Relaxed structures: CoAl2

The amount of Zn in CoAl2 was varied, by putting it in place of one Co atom in cells of 24 and 12 atoms. In each cell the atoms and the lattice relaxed.

CoAl2 (P-3m1), spin-polarized, relaxed in PBE (VASP):
{"group": "P-3m1", "cell": {"a": 2.749, "c": 12.959}, "sites": [["Al", "2c", 0, 0, 0.2217], ["Al", "2d", "1/3", "2/3", 0.4077], ["Co", "2d", "1/3", "2/3", 0.9284]]}

Zn substituting for Co in CoAl2 (P-3m1), 12.5% Zn, spin-polarized, relaxed in PBE (VASP):
{"group": "P3m1", "cell": {"a": 5.515, "c": 13.068}, "sites": [["Al", "1a", 0, 0, 0.4037], ["Al", "1b", "1/3", "2/3", 0.2288], ["Al", "1b", "1/3", "2/3", 0.7773], ["Al", "1c", "2/3", "1/3", 0.5925], ["Al", "3d", 0.1665, 0.3329, 0.5908], ["Al", "3d", 0.3333, 0.1666, 0.2192], ["Al", "3d", 0.3364, 0.1682, 0.7752], ["Al", "3d", 0.5007, 0.0015, 0.4071], ["Co", "1c", "2/3", "1/3", 0.0688], ["Co", "3d", 0.0047, 0.5023, 0.927], ["Co", "3d", 0.181, 0.362, 0.0768], ["Zn", "1a", 0, 0, 0.9404]]}

Zn substituting for Co in CoAl2 (P-3m1), 25% Zn, spin-polarized, relaxed in PBE (VASP):
12
Lattice="2.7705 0 0 -1.3852 2.3993 0 0 0 26.2767" pbc="T T T"
Co 1.385 0.8 0.888
Al 0 0 2.814
Al 0 1.6 5.192
Al 1.385 0.8 7.608
Al 0 0 10.021
Zn 0 1.6 12.367
Co 1.385 0.8 14.333
Al 0 0 16.172
Al 0 1.6 18.579
Al 1.385 0.8 20.983
Al 0 0 23.384
Co 0 1.6 25.32
